Relaxed structures: C6H7N3O3

Biaxial strain was applied to C6H7N3O3 in the (001) plane. Positive strain is tensile. The atoms and the rest of the lattice relaxed, so that the only stress is the imposed one.

C6H7N3O3 (P21/c), relaxed in r2SCAN+D3(BJ):
{"group": "P2_1/c", "cell": {"a": 9.04, "b": 11.204, "c": 6.641, "beta": 93.75}, "sites": [["C", "4e", 0.1581, 0.7417, 0.4082], ["C", "4e", 0.1987, 0.5274, 0.3891], ["C", "4e", 0.2261, 0.1151, 0.3823], ["C", "4e", 0.374, 0.0856, 0.3073], ["C", "4e", 0.3888, 0.6648, 0.2958], ["C", "4e", 0.4698, 0.1816, 0.2653], ["H", "4e", 0.0139, 0.6101, 0.4912], ["H", "4e", 0.1524, 0.0383, 0.3712], ["H", "4e", 0.176, 0.1916, 0.3028], ["H", "4e", 0.2389, 0.1414, 0.5411], ["H", "4e", 0.3331, 0.6559, 0.8243], ["H", "4e", 0.4077, 0.0131, 0.7874], ["H", "4e", 0.4314, 0.2281, 0.7844], ["N", "4e", 0.1159, 0.6248, 0.4342], ["N", "4e", 0.2969, 0.7435, 0.8367], ["N", "4e", 0.3334, 0.553, 0.317], ["O", "4e", 0.0807, 0.6743, 0.9488], ["O", "4e", 0.1581, 0.0756, 0.9123], ["O", "4e", 0.4108, 0.5223, 0.7853]]}

C6H7N3O3 (P21/c), relaxed in rVV10:
{"group": "P2_1/c", "cell": {"a": 9.102, "b": 11.236, "c": 6.665, "beta": 93.87}, "sites": [["C", "4e", 0.1571, 0.7429, 0.408], ["C", "4e", 0.198, 0.5274, 0.3888], ["C", "4e", 0.2264, 0.1163, 0.3841], ["C", "4e", 0.3739, 0.0869, 0.3074], ["C", "4e", 0.3887, 0.6657, 0.2966], ["C", "4e", 0.4699, 0.1827, 0.2643], ["H", "4e", 0.0124, 0.6103, 0.4908], ["H", "4e", 0.1527, 0.0391, 0.3726], ["H", "4e", 0.1758, 0.1933, 0.3055], ["H", "4e", 0.2397, 0.1419, 0.5438], ["H", "4e", 0.3325, 0.6539, 0.8247], ["H", "4e", 0.4074, 0.0135, 0.7882], ["H", "4e", 0.4317, 0.2266, 0.783], ["N", "4e", 0.1146, 0.6251, 0.4334], ["N", "4e", 0.2964, 0.7423, 0.8373], ["N", "4e", 0.3331, 0.5532, 0.3176], ["O", "4e", 0.0793, 0.6724, 0.9483], ["O", "4e", 0.1577, 0.0767, 0.9115], ["O", "4e", 0.4107, 0.522, 0.7849]]}

C6H7N3O3 (P21/c), -0.8% biaxial strain in the (001) plane, relaxed in r2SCAN+D3(BJ):
{"group": "P2_1/c", "cell": {"a": 8.961, "b": 11.128, "c": 6.717, "beta": 94.81}, "sites": [["C", "4e", 0.1568, 0.7422, 0.4081], ["C", "4e", 0.1984, 0.5266, 0.3897], ["C", "4e", 0.2263, 0.1161, 0.3815], ["C", "4e", 0.3744, 0.0864, 0.307], ["C", "4e", 0.3878, 0.6653, 0.296], ["C", "4e", 0.4707, 0.1827, 0.2656], ["H", "4e", 0.013, 0.6097, 0.4909], ["H", "4e", 0.1526, 0.0384, 0.3735], ["H", "4e", 0.1739, 0.192, 0.3006], ["H", "4e", 0.2418, 0.1447, 0.5377], ["H", "4e", 0.3318, 0.6543, 0.8242], ["H", "4e", 0.4077, 0.0138, 0.7882], ["H", "4e", 0.433, 0.2263, 0.7854], ["N", "4e", 0.115, 0.6244, 0.4339], ["N", "4e", 0.2955, 0.7427, 0.8368], ["N", "4e", 0.333, 0.5526, 0.318], ["O", "4e", 0.0792, 0.6734, 0.9488], ["O", "4e", 0.1584, 0.0772, 0.9134], ["O", "4e", 0.4109, 0.5223, 0.7844]]}

C6H7N3O3 (P21/c), -0.8% biaxial strain in the (001) plane, relaxed in rVV10:
{"group": "P2_1/c", "cell": {"a": 9.025, "b": 11.146, "c": 6.739, "beta": 95.06}, "sites": [["C", "4e", 0.1554, 0.7438, 0.407], ["C", "4e", 0.1974, 0.5267, 0.389], ["C", "4e", 0.2273, 0.1178, 0.3832], ["C", "4e", 0.3746, 0.0881, 0.3068], ["C", "4e", 0.3873, 0.6665, 0.2965], ["C", "4e", 0.4713, 0.1842, 0.2645], ["H", "4e", 0.0113, 0.6101, 0.4898], ["H", "4e", 0.1532, 0.0397, 0.3738], ["H", "4e", 0.1745, 0.1948, 0.3042], ["H", "4e", 0.2437, 0.1448, 0.5408], ["H", "4e", 0.3308, 0.6519, 0.8238], ["H", "4e", 0.4071, 0.014, 0.7891], ["H", "4e", 0.4339, 0.2242, 0.7839], ["N", "4e", 0.1134, 0.625, 0.4323], ["N", "4e", 0.2945, 0.741, 0.8367], ["N", "4e", 0.3324, 0.553, 0.3183], ["O", "4e", 0.0773, 0.671, 0.9472], ["O", "4e", 0.1578, 0.0783, 0.9127], ["O", "4e", 0.4109, 0.5217, 0.7836]]}

C6H7N3O3 (P21/c), +0.8% biaxial strain in the (001) plane, relaxed in r2SCAN+D3(BJ):
{"group": "P2_1/c", "cell": {"a": 9.099, "b": 11.307, "c": 6.588, "beta": 92.83}, "sites": [["C", "4e", 0.1608, 0.7399, 0.4113], ["C", "4e", 0.1994, 0.5274, 0.3891], ["C", "4e", 0.2248, 0.1123, 0.3824], ["C", "4e", 0.373, 0.0832, 0.3076], ["C", "4e", 0.3907, 0.6628, 0.2969], ["C", "4e", 0.4679, 0.1788, 0.2645], ["H", "4e", 0.0156, 0.6099, 0.4934], ["H", "4e", 0.1527, 0.0355, 0.374], ["H", "4e", 0.175, 0.1866, 0.2993], ["H", "4e", 0.2354, 0.1404, 0.5413], ["H", "4e", 0.3358, 0.6592, 0.8269], ["H", "4e", 0.4078, 0.0136, 0.786], ["H", "4e", 0.4286, 0.2319, 0.7827], ["N", "4e", 0.1178, 0.6242, 0.4365], ["N", "4e", 0.2997, 0.7459, 0.8394], ["N", "4e", 0.3342, 0.5523, 0.3167], ["O", "4e", 0.0841, 0.6766, 0.9527], ["O", "4e", 0.1577, 0.0745, 0.9106], ["O", "4e", 0.4106, 0.5236, 0.7865]]}

C6H7N3O3 (P21/c), +0.8% biaxial strain in the (001) plane, relaxed in rVV10:
{"group": "P2_1/c", "cell": {"a": 9.164, "b": 11.326, "c": 6.61, "beta": 92.98}, "sites": [["C", "4e", 0.1593, 0.7416, 0.4103], ["C", "4e", 0.1985, 0.5276, 0.389], ["C", "4e", 0.2258, 0.114, 0.3846], ["C", "4e", 0.3733, 0.085, 0.3076], ["C", "4e", 0.3902, 0.6642, 0.2977], ["C", "4e", 0.4684, 0.1804, 0.2633], ["H", "4e", 0.0137, 0.6103, 0.4926], ["H", "4e", 0.1533, 0.037, 0.3746], ["H", "4e", 0.1757, 0.1896, 0.3037], ["H", "4e", 0.2371, 0.1405, 0.5451], ["H", "4e", 0.3347, 0.6566, 0.8266], ["H", "4e", 0.4074, 0.0136, 0.7876], ["H", "4e", 0.4294, 0.2297, 0.7811], ["N", "4e", 0.1161, 0.6249, 0.4354], ["N", "4e", 0.2987, 0.7441, 0.8394], ["N", "4e", 0.3338, 0.5528, 0.3176], ["O", "4e", 0.082, 0.6742, 0.9509], ["O", "4e", 0.1572, 0.0755, 0.9105], ["O", "4e", 0.4107, 0.523, 0.786]]}

C6H7N3O3 (P21/c), +1.6% biaxial strain in the (001) plane, relaxed in r2SCAN+D3(BJ):
{"group": "P2_1/c", "cell": {"a": 9.168, "b": 11.397, "c": 6.546, "beta": 91.93}, "sites": [["C", "4e", 0.1628, 0.7386, 0.4127], ["C", "4e", 0.1999, 0.5275, 0.3896], ["C", "4e", 0.2251, 0.1099, 0.3842], ["C", "4e", 0.3731, 0.0811, 0.3086], ["C", "4e", 0.3918, 0.6612, 0.2971], ["C", "4e", 0.4672, 0.1764, 0.2646], ["H", "4e", 0.0169, 0.6099, 0.4947], ["H", "4e", 0.154, 0.0335, 0.3768], ["H", "4e", 0.1761, 0.1831, 0.2998], ["H", "4e", 0.2341, 0.1384, 0.5437], ["H", "4e", 0.3377, 0.662, 0.8278], ["H", "4e", 0.4075, 0.0139, 0.7855], ["H", "4e", 0.4273, 0.2351, 0.7824], ["N", "4e", 0.1191, 0.6239, 0.438], ["N", "4e", 0.3015, 0.7479, 0.8402], ["N", "4e", 0.3346, 0.5518, 0.3165], ["O", "4e", 0.0867, 0.6783, 0.9546], ["O", "4e", 0.1574, 0.0734, 0.9106], ["O", "4e", 0.411, 0.5247, 0.788]]}

C6H7N3O3 (P21/c), +1.6% biaxial strain in the (001) plane, relaxed in rVV10:
{"group": "P2_1/c", "cell": {"a": 9.233, "b": 11.416, "c": 6.563, "beta": 91.99}, "sites": [["C", "4e", 0.161, 0.7404, 0.4117], ["C", "4e", 0.199, 0.5279, 0.3894], ["C", "4e", 0.2257, 0.1117, 0.386], ["C", "4e", 0.3733, 0.083, 0.3086], ["C", "4e", 0.3912, 0.6628, 0.2977], ["C", "4e", 0.4677, 0.1782, 0.2639], ["H", "4e", 0.0149, 0.6104, 0.4938], ["H", "4e", 0.1544, 0.035, 0.3772], ["H", "4e", 0.1764, 0.186, 0.3032], ["H", "4e", 0.235, 0.139, 0.547], ["H", "4e", 0.3365, 0.6591, 0.8274], ["H", "4e", 0.4072, 0.0137, 0.7869], ["H", "4e", 0.428, 0.2328, 0.7815], ["N", "4e", 0.1173, 0.6247, 0.4368], ["N", "4e", 0.3004, 0.7458, 0.8402], ["N", "4e", 0.3342, 0.5525, 0.3174], ["O", "4e", 0.0842, 0.6758, 0.9527], ["O", "4e", 0.157, 0.0743, 0.9104], ["O", "4e", 0.4111, 0.524, 0.7873]]}

C6H7N3O3 (P21/c), +1.6% biaxial strain in the (001) plane, other dimensions held, relaxed in r2SCAN+D3(BJ):
{"group": "P2_1/c", "cell": {"a": 9.179, "b": 11.397, "c": 6.644, "beta": 93.87}, "sites": [["C", "4e", 0.1632, 0.7389, 0.412], ["C", "4e", 0.1983, 0.5274, 0.3907], ["C", "4e", 0.2326, 0.109, 0.381], ["C", "4e", 0.3784, 0.0796, 0.3055], ["C", "4e", 0.3893, 0.66, 0.2999], ["C", "4e", 0.4713, 0.1749, 0.2611], ["H", "4e", 0.0185, 0.6109, 0.4924], ["H", "4e", 0.1613, 0.0326, 0.3752], ["H", "4e", 0.1814, 0.1819, 0.2972], ["H", "4e", 0.2462, 0.1382, 0.538], ["H", "4e", 0.3377, 0.6631, 0.8288], ["H", "4e", 0.4032, 0.0154, 0.7899], ["H", "4e", 0.4322, 0.2366, 0.7791], ["N", "4e", 0.1192, 0.6244, 0.4368], ["N", "4e", 0.3007, 0.7485, 0.8418], ["N", "4e", 0.332, 0.5508, 0.3199], ["O", "4e", 0.0886, 0.6775, 0.9522], ["O", "4e", 0.1554, 0.0731, 0.9118], ["O", "4e", 0.4152, 0.5263, 0.7852]]}

C6H7N3O3 (P21/c), +1.6% biaxial strain in the (001) plane, other dimensions held, relaxed in rVV10:
{"group": "P2_1/c", "cell": {"a": 9.244, "b": 11.416, "c": 6.668, "beta": 93.97}, "sites": [["C", "4e", 0.162, 0.7403, 0.4119], ["C", "4e", 0.1974, 0.5273, 0.3904], ["C", "4e", 0.2332, 0.1102, 0.3828], ["C", "4e", 0.3785, 0.081, 0.3055], ["C", "4e", 0.3889, 0.661, 0.3008], ["C", "4e", 0.4716, 0.1761, 0.2601], ["H", "4e", 0.0167, 0.6111, 0.4919], ["H", "4e", 0.1615, 0.0336, 0.3756], ["H", "4e", 0.1817, 0.1842, 0.3005], ["H", "4e", 0.2472, 0.1383, 0.5411], ["H", "4e", 0.337, 0.6607, 0.8291], ["H", "4e", 0.4028, 0.0157, 0.7908], ["H", "4e", 0.4325, 0.2349, 0.7775], ["N", "4e", 0.1177, 0.6249, 0.4359], ["N", "4e", 0.3001, 0.7469, 0.8424], ["N", "4e", 0.3316, 0.5511, 0.3206], ["O", "4e", 0.0871, 0.6754, 0.9521], ["O", "4e", 0.1548, 0.0744, 0.9113], ["O", "4e", 0.4153, 0.526, 0.7849]]}
